Relaxed structures: InCuTiCl6

Biaxial strain was applied to InCuTiCl6 in the (0001) plane. Positive strain is tensile. The atoms and the rest of the lattice relaxed, so that the only stress is the imposed one.

InCuTiCl6 (P312), unstable to distortion according to a learned potential, relaxed in HSE06 (VASP):
{"group": "P312", "cell": {"a": 6.448, "c": 6.887}, "sites": [["Cl", "6l", 0.0284, 0.3098, 0.8027], ["Cu", "1c", "1/3", "2/3", 0], ["In", "1f", "2/3", "1/3", 0.5], ["Ti", "1a", 0, 0, 0]]}

InCuTiCl6 (P312), unstable to distortion according to a learned potential, relaxed in PBEsol (VASP):
{"group": "P312", "cell": {"a": 6.292, "c": 6.6}, "sites": [["Cl", "6l", 0.0324, 0.321, 0.7947], ["Cu", "1c", "1/3", "2/3", 0], ["In", "1f", "2/3", "1/3", 0.5], ["Ti", "1a", 0, 0, 0]]}

InCuTiCl6 (P312), -1.5% biaxial strain in the (0001) plane, relaxed in HSE06 (VASP):
{"group": "P312", "cell": {"a": 6.354, "c": 7.041}, "sites": [["Cl", "6l", 0.0236, 0.311, 0.8062], ["Cu", "1c", "1/3", "2/3", 0], ["In", "1f", "2/3", "1/3", 0.5], ["Ti", "1a", 0, 0, 0]]}

InCuTiCl6 (P312), -1.5% biaxial strain in the (0001) plane, relaxed in PBEsol (VASP):
{"group": "P312", "cell": {"a": 6.198, "c": 6.775}, "sites": [["Cl", "6l", 0.0266, 0.3219, 0.7992], ["Cu", "1c", "1/3", "2/3", 0], ["In", "1f", "2/3", "1/3", 0.5], ["Ti", "1a", 0, 0, 0]]}

InCuTiCl6 (P312), -1.5% biaxial strain in the (0001) plane, relaxed in r2SCAN (VASP):
{"group": "P312", "cell": {"a": 6.257, "c": 6.949}, "sites": [["Cl", "6l", 0.0242, 0.3196, 0.8029], ["Cu", "1c", "1/3", "2/3", 0], ["In", "1f", "2/3", "1/3", 0.5], ["Ti", "1a", 0, 0, 0]]}

InCuTiCl6 (P312), -0.75% biaxial strain in the (0001) plane, relaxed in HSE06 (VASP):
{"group": "P312", "cell": {"a": 6.402, "c": 6.983}, "sites": [["Cl", "6l", 0.0261, 0.3104, 0.805], ["Cu", "1c", "1/3", "2/3", 0], ["In", "1f", "2/3", "1/3", 0.5], ["Ti", "1a", 0, 0, 0]]}

InCuTiCl6 (P312), -0.75% biaxial strain in the (0001) plane, relaxed in PBEsol (VASP):
{"group": "P312", "cell": {"a": 6.245, "c": 6.686}, "sites": [["Cl", "6l", 0.0296, 0.3215, 0.7969], ["Cu", "1c", "1/3", "2/3", 0], ["In", "1f", "2/3", "1/3", 0.5], ["Ti", "1a", 0, 0, 0]]}

InCuTiCl6 (P312), -0.75% biaxial strain in the (0001) plane, relaxed in r2SCAN (VASP):
{"group": "P312", "cell": {"a": 6.304, "c": 6.857}, "sites": [["Cl", "6l", 0.027, 0.3191, 0.8007], ["Cu", "1c", "1/3", "2/3", 0], ["In", "1f", "2/3", "1/3", 0.5], ["Ti", "1a", 0, 0, 0]]}

InCuTiCl6 (P312), +0.75% biaxial strain in the (0001) plane, relaxed in HSE06 (VASP):
{"group": "P312", "cell": {"a": 6.499, "c": 6.802}, "sites": [["Cl", "6l", 0.0306, 0.3089, 0.8006], ["Cu", "1c", "1/3", "2/3", 0], ["In", "1f", "2/3", "1/3", 0.5], ["Ti", "1a", 0, 0, 0]]}

InCuTiCl6 (P312), +0.75% biaxial strain in the (0001) plane, relaxed in PBEsol (VASP):
{"group": "P312", "cell": {"a": 6.339, "c": 6.514}, "sites": [["Cl", "6l", 0.035, 0.3204, 0.7924], ["Cu", "1c", "1/3", "2/3", 0], ["In", "1f", "2/3", "1/3", 0.5], ["Ti", "1a", 0, 0, 0]]}

InCuTiCl6 (P312), +0.75% biaxial strain in the (0001) plane, relaxed in r2SCAN (VASP):
{"group": "P312", "cell": {"a": 6.4, "c": 6.686}, "sites": [["Cl", "6l", 0.0323, 0.3179, 0.7962], ["Cu", "1c", "1/3", "2/3", 0], ["In", "1f", "2/3", "1/3", 0.5], ["Ti", "1a", 0, 0, 0]]}

InCuTiCl6 (P312), +1.5% biaxial strain in the (0001) plane, relaxed in HSE06 (VASP):
{"group": "P312", "cell": {"a": 6.547, "c": 6.737}, "sites": [["Cl", "6l", 0.0323, 0.3079, 0.799], ["Cu", "1c", "1/3", "2/3", 0], ["In", "1f", "2/3", "1/3", 0.5], ["Ti", "1a", 0, 0, 0]]}

InCuTiCl6 (P312), +1.5% biaxial strain in the (0001) plane, relaxed in PBEsol (VASP):
{"group": "P312", "cell": {"a": 6.386, "c": 6.431}, "sites": [["Cl", "6l", 0.0373, 0.3197, 0.7902], ["Cu", "1c", "1/3", "2/3", 0], ["In", "1f", "2/3", "1/3", 0.5], ["Ti", "1a", 0, 0, 0]]}

InCuTiCl6 (P312), +1.5% biaxial strain in the (0001) plane, relaxed in r2SCAN (VASP):
{"group": "P312", "cell": {"a": 6.447, "c": 6.599}, "sites": [["Cl", "6l", 0.0345, 0.3172, 0.7939], ["Cu", "1c", "1/3", "2/3", 0], ["In", "1f", "2/3", "1/3", 0.5], ["Ti", "1a", 0, 0, 0]]}

InCuTiCl6 (P312), +1.5% biaxial strain in the (0001) plane, other dimensions held, relaxed in HSE06 (VASP):
{"group": "P312", "cell": {"a": 6.547, "c": 6.881}, "sites": [["Cl", "6l", 0.0307, 0.3076, 0.8032], ["Cu", "1c", "1/3", "2/3", 0], ["In", "1f", "2/3", "1/3", 0.5], ["Ti", "1a", 0, 0, 0]]}

InCuTiCl6 (P312), +1.5% biaxial strain in the (0001) plane, other dimensions held, relaxed in PBEsol (VASP):
{"group": "P312", "cell": {"a": 6.386, "c": 6.598}, "sites": [["Cl", "6l", 0.0351, 0.3194, 0.7958], ["Cu", "1c", "1/3", "2/3", 0], ["In", "1f", "2/3", "1/3", 0.5], ["Ti", "1a", 0, 0, 0]]}

InCuTiCl6 (P312), +1.5% biaxial strain in the (0001) plane, other dimensions held, relaxed in r2SCAN (VASP):
{"group": "P312", "cell": {"a": 6.447, "c": 6.77}, "sites": [["Cl", "6l", 0.0324, 0.3168, 0.7994], ["Cu", "1c", "1/3", "2/3", 0], ["In", "1f", "2/3", "1/3", 0.5], ["Ti", "1a", 0, 0, 0]]}
